Crystal record: Pd2PI (P-1)

The starting structure is that of PdSe (P4_2/m), with Se replaced by equal parts of P and I in one ordered arrangement.

How was it computed?
PBE: plane-wave DFT (VASP), gave the structure
PET-OMat-S: machine-learned potential, relaxed for itself

Computing times, on virtual CPUs of a shared server
Method | k-points | One run
PBE (VASP) | 5×5×5 | 3.7 min on 8 CPUs
SCAN (VASP) | 5×5×5 | 5.1 min on 16 CPUs
PET-OMat-S | n/a | under 1 s on 1 CPU
One run is the wall time to compute the 16-atom cell from scratch, at fixed geometry with those k-points, plus any analysis of its bands, orbitals and charges, which differs between methods.

A machine-learned potential finds that this structure, once disturbed, distorts and gains at least 143 meV per atom. The formation energy's elemental references include the I2 molecule and orthorhombic P.

Where are the atoms?
data_Pd2PI
_symmetry_space_group_name_H-M 'P-1'
_symmetry_Int_Tables_number 2
_cell_length_a 6.749
_cell_length_b 7.055
_cell_length_c 7.526
_cell_angle_alpha 84.42
_cell_angle_beta 88.94
_cell_angle_gamma 89.83
loop_
_atom_site_label
_atom_site_fract_x
_atom_site_fract_y
_atom_site_fract_z
P1 0.1779 0.3622 0.7469
P2 0.3384 0.7608 0.1933
Pd1 0.7251 0.4629 0.0133
Pd2 0.4544 0.313 0.5706
Pd3 0 0.5 0.5
Pd4 0.5 0 0
Pd5 0.0288 0.9005 0.2307
I1 0.7078 0.1352 0.2517
I2 0.2056 0.2907 0.274

What does the calculation predict?
Formation energy (eV/atom): PBE gives −0.135, PET-OMat-S gives −0.142
Volume per atom (Å³): PBE gives 22.28, PET-OMat-S gives 21.99
Bulk modulus (GPa): PET-OMat-S gives 55

It has no band gap in PBE. Local-orbital PBE in the program SIESTA has no result, as its relaxation didn't settle in 14 steps.

What is known of its stability?
At 0 K, PET-OMat-S finds it unstable, with imaginary vibration at the zone centre (down to 35i cm⁻¹).